Relaxed structures: CaYAu2Ga4

In CaYAu2Ga4, every Au atom was replaced by Cu, Zn or Ag. Each began in the structure of CaYAu2Ga4, and the atoms and the lattice relaxed within its symmetry.

CaYAu2Ga4 (Amm2), relaxed in r2SCAN+SOC:
{"group": "Amm2", "cell": {"a": 6.642, "b": 4.479, "c": 10.276}, "sites": [["Au", "2a", 0, 0, 0.294], ["Au", "2b", 0.5, 0, 0.8905], ["Ca", "2a", 0, 0, 0.0019], ["Ga", "4c", 0.1974, 0, 0.7148], ["Ga", "4c", 0.3036, 0, 0.4682], ["Y", "2b", 0.5, 0, 0.1831]]}

CaYCu2Ga4 (Amm2), relaxed in r2SCAN+SOC:
{"group": "Amm2", "cell": {"a": 6.556, "b": 4.279, "c": 10.109}, "sites": [["Ca", "2a", 0, 0, 0.0102], ["Cu", "2a", 0, 0, 0.2983], ["Cu", "2b", 0.5, 0, 0.8851], ["Ga", "4c", 0.1958, 0, 0.7246], ["Ga", "4c", 0.3063, 0, 0.4587], ["Y", "2b", 0.5, 0, 0.1751]]}

CaYZn2Ga4 (Amm2), relaxed in r2SCAN+SOC:
{"group": "Amm2", "cell": {"a": 6.636, "b": 4.359, "c": 10.465}, "sites": [["Ca", "2a", 0, 0, 0.0034], ["Ga", "4c", 0.1977, 0, 0.711], ["Ga", "4c", 0.3049, 0, 0.4707], ["Y", "2b", 0.5, 0, 0.1836], ["Zn", "2a", 0, 0, 0.2943], ["Zn", "2b", 0.5, 0, 0.8907]]}

CaYAg2Ga4 (Amm2), relaxed in r2SCAN+SOC:
{"group": "Amm2", "cell": {"a": 6.635, "b": 4.55, "c": 10.371}, "sites": [["Ag", "2a", 0, 0, 0.2933], ["Ag", "2b", 0.5, 0, 0.8916], ["Ca", "2a", 0, 0, 0.9982], ["Ga", "4c", 0.1958, 0, 0.7097], ["Ga", "4c", 0.3073, 0, 0.4724], ["Y", "2b", 0.5, 0, 0.1883]]}

CaYZn2Ga4 (Amm2), held on the lattice of CaYAu2Ga4, relaxed in r2SCAN+SOC:
{"group": "Amm2", "cell": {"a": 6.642, "b": 4.479, "c": 10.274}, "sites": [["Ca", "2a", 0, 0, 0.9996], ["Ga", "4c", 0.1979, 0, 0.7103], ["Ga", "4c", 0.3047, 0, 0.471], ["Y", "2b", 0.5, 0, 0.1877], ["Zn", "2a", 0, 0, 0.2944], ["Zn", "2b", 0.5, 0, 0.8911]]}
